Relaxed structures: CaCoSi2O6

One point defect at a time was put into CaCoSi2O6: Ca vacancy; H interstitial. The perfect cell has 40 atoms. Its lattice was held, and the atoms relaxed.

A neutral H interstitial in CaCoSi2O6 (C2/c), 40-atom cell, spin-polarized, relaxed in PBEsol (VASP):
41
Lattice="3.5258 -4.4196 5.0205 3.5258 4.4196 5.0205 -6.3453 -4.4196 4.9639" pbc="T T T"
O 0.289 0.838 3.268
O 0.405 -2.165 3.414
Co -1.031 -0.719 3.722
Si 1.854 0.835 3.651
O -2.577 -2.131 4.115
O 2.504 2.208 4.14
O 2.509 -3.614 4.388
O 2.091 -0.238 4.949
O -0.026 -4.229 5.105
O -0.495 -0.807 5.745
Si -3.855 -5.267 6.082
Si 1.069 -0.784 6.14
Ca -1.86 -2.659 6.172
Ca 3.18 1.82 6.3
Si 0.266 -5.295 6.389
Co 3.096 -3.687 6.386
O 1.823 -5.233 6.801
O 1.484 -2.2 6.796
O -3.557 -4.227 7.389
O 1.368 0.29 7.41
O -0.712 -4.686 7.606
O 4.22 -0.193 7.639
H 0.022 -2.022 7.763
O -1.174 0.818 8.237
O -0.807 -2.236 8.322
Si 0.391 0.884 8.622
Ca -2.555 -6.245 8.731
Co -2.499 -0.682 8.666
Ca 2.526 -1.778 8.811
Si -0.357 -3.738 8.924
Si 4.494 0.852 8.945
O 1.181 -3.646 9.324
O 0.664 -0.19 9.911
O -1.427 -4.202 10.079
O -1.875 -0.794 10.648
O -1.846 -6.639 10.888
O 3.213 -2.275 10.917
Co 1.71 -3.711 11.327
Si -1.195 -5.276 11.391
O 0.236 -2.256 11.602
O 0.374 -5.282 11.764
